Relaxed structures: La2O2Se

Biaxial strain was applied to La2O2Se in the (0001) plane. Positive strain is tensile. The atoms and the rest of the lattice relaxed, so that the only stress is the imposed one.

La2O2Se (P-3m1), -1% biaxial strain in the (0001) plane, relaxed in PBE (VASP):
{"group": "P-3m1", "cell": {"a": 4.057, "c": 7.242}, "sites": [["La", "2d", "1/3", "2/3", 0.712], ["O", "2d", "1/3", "2/3", 0.3759], ["Se", "1a", 0, 0, 0]]}

La2O2Se (P-3m1), -2% biaxial strain in the (0001) plane, relaxed in PBE (VASP):
{"group": "P-3m1", "cell": {"a": 4.016, "c": 7.301}, "sites": [["La", "2d", "1/3", "2/3", 0.7124], ["O", "2d", "1/3", "2/3", 0.376], ["Se", "1a", 0, 0, 0]]}

La2O2Se (P-3m1), -3% biaxial strain in the (0001) plane, relaxed in PBE (VASP):
{"group": "P-3m1", "cell": {"a": 3.975, "c": 7.363}, "sites": [["La", "2d", "1/3", "2/3", 0.713], ["O", "2d", "1/3", "2/3", 0.3761], ["Se", "1a", 0, 0, 0]]}

La2O2Se (P-3m1), -3% biaxial strain in the (0001) plane, other dimensions held, relaxed in PBE (VASP):
{"group": "P-3m1", "cell": {"a": 3.975, "c": 7.184}, "sites": [["La", "2d", "1/3", "2/3", 0.714], ["O", "2d", "1/3", "2/3", 0.375], ["Se", "1a", 0, 0, 0]]}
